Relaxed structures: InGa5AlAs7

In InGa5AlAs7, one As atom in 21 (site 7 of 7) was replaced by S or Se. All runs used one cell of 42 atoms, in which the atoms and the lattice relaxed.

InGa5AlAs7 (Cm), relaxed in r2SCAN:
{"group": "Cm", "cell": {"a": 13.435, "b": 4.049, "c": 12.171, "beta": 95.81}, "sites": [["Al", "2a", 0.0733, 0.5, 0.2873], ["As", "2a", 0.0377, 0.5, 0.9051], ["As", "2a", 0.1092, 0, 0.1831], ["As", "2a", 0.182, 0.5, 0.4636], ["As", "2a", 0.2391, 0, 0.7525], ["As", "2a", 0.3213, 0.5, 0.0357], ["As", "2a", 0.3938, 0, 0.3163], ["As", "2a", 0.4671, 0.5, 0.593], ["Ga", "2a", 0.0005, 0, 0.0079], ["Ga", "2a", 0.1449, 0, 0.5683], ["Ga", "2a", 0.2112, 0.5, 0.8608], ["Ga", "2a", 0.2853, 0, 0.141], ["Ga", "2a", 0.357, 0.5, 0.4208], ["In", "2a", 0.4276, 0, 0.7146]]}

InGa5AlAs7 (Cm), relaxed in PBEsol:
{"group": "Cm", "cell": {"a": 13.413, "b": 4.042, "c": 12.148, "beta": 95.81}, "sites": [["Al", "2a", 0.0733, 0.5, 0.2875], ["As", "2a", 0.0377, 0.5, 0.905], ["As", "2a", 0.1092, 0, 0.1829], ["As", "2a", 0.182, 0.5, 0.4639], ["As", "2a", 0.2392, 0, 0.7525], ["As", "2a", 0.3213, 0.5, 0.0357], ["As", "2a", 0.3936, 0, 0.3163], ["As", "2a", 0.4671, 0.5, 0.5931], ["Ga", "2a", 0.0004, 0, 0.0078], ["Ga", "2a", 0.145, 0, 0.5685], ["Ga", "2a", 0.2114, 0.5, 0.8607], ["Ga", "2a", 0.2853, 0, 0.1408], ["Ga", "2a", 0.3569, 0.5, 0.4207], ["In", "2a", 0.4276, 0, 0.7146]]}

InGa5AlAs7 (Cm), relaxed in r2SCAN+D4:
{"group": "Cm", "cell": {"a": 13.383, "b": 4.033, "c": 12.124, "beta": 95.81}, "sites": [["Al", "2a", 0.0733, 0.5, 0.2874], ["As", "2a", 0.0377, 0.5, 0.9053], ["As", "2a", 0.1092, 0, 0.1832], ["As", "2a", 0.182, 0.5, 0.4636], ["As", "2a", 0.239, 0, 0.7525], ["As", "2a", 0.3213, 0.5, 0.0357], ["As", "2a", 0.3938, 0, 0.3162], ["As", "2a", 0.4671, 0.5, 0.5928], ["Ga", "2a", 0.0005, 0, 0.008], ["Ga", "2a", 0.145, 0, 0.5683], ["Ga", "2a", 0.2113, 0.5, 0.8608], ["Ga", "2a", 0.2852, 0, 0.1409], ["Ga", "2a", 0.357, 0.5, 0.4206], ["In", "2a", 0.4276, 0, 0.7147]]}

S substituting for As (site 7 of 7) in InGa5AlAs7 (Cm), 1 in 21, relaxed in r2SCAN:
42
Lattice="6.7246 -6.0909 -0.0021 6.7246 6.0909 -0.0021 -1.2264 0 12.1123" pbc="T T T"
Ga 6.718 -2.031 0.099
Ga 0.011 0 0.098
Ga 6.718 2.031 0.099
As 4.276 -2.023 0.419
S 11.001 0 0.43
As 4.276 2.023 0.419
Ga 10.393 -2.06 1.703
Ga 3.655 0 1.706
Ga 10.393 2.06 1.703
As 7.974 -2.013 2.213
As 1.227 0 2.235
As 7.974 2.013 2.213
Al 7.376 -4.047 3.486
Al 7.355 0 3.494
Al 7.376 4.047 3.486
As 4.926 -4.07 3.817
As 4.906 0 3.826
As 4.926 4.07 3.817
Ga 4.286 -2.033 5.081
Ga 11.012 0 5.086
Ga 4.286 2.033 5.081
As 1.885 -2.038 5.623
As 8.607 0 5.619
As 1.885 2.038 5.623
Ga 7.978 -2.023 6.892
Ga 1.259 0 6.877
Ga 7.978 2.023 6.892
As 5.556 -2.031 7.173
As 12.285 0 7.17
As 5.556 2.031 7.173
In 4.872 -4.062 8.637
In 4.882 0 8.647
In 4.872 4.062 8.637
As 9.021 -2.036 9.138
As 2.295 0 9.112
As 9.021 2.036 9.138
Ga 1.767 -2.013 10.427
Ga 8.491 0 10.409
Ga 1.767 2.013 10.427
As 6.093 -4.06 10.962
As 6.122 0 10.978
As 6.093 4.06 10.962

S substituting for As (site 7 of 7) in InGa5AlAs7 (Cm), 1 in 21, relaxed in PBEsol:
42
Lattice="6.7131 -6.0797 -0.0019 6.7131 6.0797 -0.0019 -1.2239 0 12.0888" pbc="T T T"
Ga 6.705 -2.026 0.097
Ga 0.001 0 0.098
Ga 6.705 2.026 0.097
As 4.268 -2.018 0.416
S 10.98 0 0.431
As 4.268 2.018 0.416
Ga 10.378 -2.05 1.695
Ga 3.643 0 1.7
Ga 10.378 2.05 1.695
As 7.963 -2.007 2.206
As 1.222 0 2.23
As 7.963 2.007 2.206
Al 7.368 -4.036 3.482
Al 7.34 0 3.492
Al 7.368 4.036 3.482
As 4.918 -4.063 3.808
As 4.892 0 3.817
As 4.918 4.063 3.808
Ga 4.276 -2.031 5.067
Ga 10.995 0 5.075
Ga 4.276 2.031 5.067
As 1.884 -2.036 5.62
As 8.596 0 5.614
As 1.884 2.036 5.62
Ga 7.966 -2.017 6.884
Ga 1.259 0 6.865
Ga 7.966 2.017 6.884
As 5.546 -2.027 7.157
As 12.264 0 7.159
As 5.546 2.027 7.157
In 4.863 -4.052 8.619
In 4.876 0 8.628
In 4.863 4.052 8.619
As 9.008 -2.034 9.124
As 2.296 0 9.093
As 9.008 2.034 9.124
Ga 1.763 -2.007 10.406
Ga 8.483 0 10.397
Ga 1.763 2.007 10.406
As 6.08 -4.053 10.938
As 6.08 4.053 10.938
As 6.111 0 10.953

S substituting for As (site 7 of 7) in InGa5AlAs7 (Cm), 1 in 21, relaxed in r2SCAN+D4:
42
Lattice="6.6941 -6.0689 -0.0027 6.6941 6.0689 -0.0027 -1.222 0 12.059" pbc="T T T"
Ga 6.688 -2.023 0.099
Ga 0.008 0 0.1
Ga 6.688 2.023 0.099
As 4.256 -2.015 0.417
S 10.951 0 0.428
As 4.256 2.015 0.417
Ga 10.347 -2.051 1.69
Ga 3.636 0 1.695
Ga 10.347 2.051 1.69
As 7.939 -2.006 2.204
As 1.22 0 2.226
As 7.939 2.006 2.204
Al 7.344 -4.031 3.47
Al 7.321 0 3.478
Al 7.344 4.031 3.47
As 4.903 -4.055 3.797
As 4.882 0 3.806
As 4.903 4.055 3.797
Ga 4.265 -2.026 5.053
Ga 10.962 0 5.059
Ga 4.265 2.026 5.053
As 1.877 -2.032 5.6
As 8.568 0 5.596
As 1.877 2.032 5.6
Ga 1.255 0 6.846
Ga 7.943 -2.015 6.862
Ga 7.943 2.015 6.862
As 5.53 -2.023 7.138
As 12.229 0 7.136
As 5.53 2.023 7.138
In 4.849 -4.046 8.598
In 4.861 0 8.609
In 4.849 4.046 8.598
As 8.978 -2.029 9.099
As 2.284 0 9.072
As 8.978 2.029 9.099
Ga 1.758 -2.005 10.381
Ga 8.454 0 10.365
Ga 1.758 2.005 10.381
As 6.063 -4.046 10.916
As 6.094 0 10.931
As 6.063 4.046 10.916

Se substituting for As (site 7 of 7) in InGa5AlAs7 (Cm), 1 in 21, relaxed in r2SCAN:
42
Lattice="6.741 -6.1026 -0.0024 6.741 6.1026 -0.0024 -1.2299 0 12.1415" pbc="T T T"
Ga 6.739 -2.038 0.099
Ga 0.093 0 0.085
Ga 6.739 2.038 0.099
As 4.29 -2.016 0.419
Se 11.027 0 0.428
As 4.29 2.016 0.419
Ga 3.68 0 1.719
Ga 10.398 -2.123 1.751
Ga 10.398 2.123 1.751
As 7.977 -2.027 2.228
As 1.25 0 2.246
As 7.977 2.027 2.228
Al 7.382 -4.062 3.495
Al 7.374 0 3.506
Al 7.382 4.062 3.495
As 4.932 -4.071 3.849
As 4.925 0 3.845
As 4.932 4.071 3.849
Ga 4.297 -2.031 5.108
Ga 11.027 0 5.103
Ga 4.297 2.031 5.108
As 1.887 -2.035 5.629
As 8.622 0 5.634
As 1.887 2.035 5.629
Ga 7.993 -2.036 6.894
Ga 1.259 0 6.891
Ga 7.993 2.036 6.894
As 5.569 -2.033 7.199
As 12.315 0 7.183
As 5.569 2.033 7.199
In 4.889 -4.075 8.655
In 4.88 0 8.667
In 4.889 4.075 8.655
As 9.046 -2.046 9.133
As 2.294 0 9.131
As 9.046 2.046 9.133
Ga 1.781 -2.026 10.444
Ga 8.468 0 10.358
Ga 1.781 2.026 10.444
As 6.127 -4.059 10.978
As 6.119 0 10.997
As 6.127 4.059 10.978

Se substituting for As (site 7 of 7) in InGa5AlAs7 (Cm), 1 in 21, relaxed in PBEsol:
42
Lattice="6.7292 -6.0916 -0.0019 6.7292 6.0916 -0.0019 -1.227 0 12.1186" pbc="T T T"
Ga 6.726 -2.034 0.098
Ga 0.086 0 0.084
Ga 6.726 2.034 0.098
As 4.282 -2.011 0.416
Se 11.007 0 0.429
As 4.282 2.011 0.416
Ga 10.381 -2.116 1.745
Ga 3.67 0 1.714
Ga 10.381 2.116 1.745
As 7.965 -2.021 2.221
As 1.247 0 2.241
As 7.965 2.021 2.221
Al 7.372 -4.053 3.492
Al 7.36 0 3.504
Al 7.372 4.053 3.492
As 4.923 -4.064 3.842
As 4.912 0 3.837
As 4.923 4.064 3.842
Ga 4.289 -2.029 5.096
Ga 11.008 0 5.093
Ga 4.289 2.029 5.096
As 1.886 -2.032 5.625
As 8.609 0 5.63
As 1.886 2.032 5.625
Ga 7.981 -2.032 6.886
Ga 1.259 0 6.88
Ga 7.981 2.032 6.886
As 5.56 -2.029 7.186
As 12.294 0 7.171
As 5.56 2.029 7.186
In 4.881 -4.067 8.638
In 4.881 4.067 8.638
In 4.874 0 8.651
As 9.034 -2.044 9.119
As 2.294 0 9.114
As 9.034 2.044 9.119
Ga 8.458 0 10.344
Ga 1.778 -2.02 10.424
Ga 1.778 2.02 10.424
As 6.114 -4.051 10.954
As 6.107 0 10.974
As 6.114 4.051 10.954

Se substituting for As (site 7 of 7) in InGa5AlAs7 (Cm), 1 in 21, relaxed in r2SCAN+D4:
42
Lattice="6.7099 -6.0812 -0.0034 6.7099 6.0812 -0.0034 -1.2262 0 12.0874" pbc="T T T"
Ga 6.708 -2.031 0.099
Ga 0.092 0 0.085
Ga 6.708 2.031 0.099
As 4.27 -2.009 0.417
Se 10.976 0 0.426
As 4.27 2.009 0.417
Ga 10.35 -2.116 1.738
Ga 3.661 0 1.708
Ga 10.35 2.116 1.738
As 7.941 -2.019 2.218
As 1.243 0 2.237
As 7.941 2.019 2.218
Al 7.348 -4.047 3.479
Al 7.34 0 3.49
Al 7.348 4.047 3.479
As 4.908 -4.057 3.828
As 4.9 0 3.825
As 4.908 4.057 3.828
Ga 4.276 -2.024 5.081
Ga 10.975 0 5.075
Ga 4.276 2.024 5.081
As 1.878 -2.028 5.605
As 8.582 0 5.609
As 1.878 2.028 5.605
Ga 7.957 -2.028 6.863
Ga 1.254 0 6.86
Ga 7.957 2.028 6.863
As 12.258 0 7.147
As 5.543 -2.025 7.164
As 5.543 2.025 7.164
In 4.865 -4.06 8.615
In 4.858 0 8.629
In 4.865 4.06 8.615
As 9.002 -2.039 9.093
As 2.282 0 9.091
As 9.002 2.039 9.093
Ga 8.429 0 10.312
Ga 1.771 -2.018 10.397
Ga 1.771 2.018 10.397
As 6.095 -4.045 10.93
As 6.089 0 10.949
As 6.095 4.045 10.93
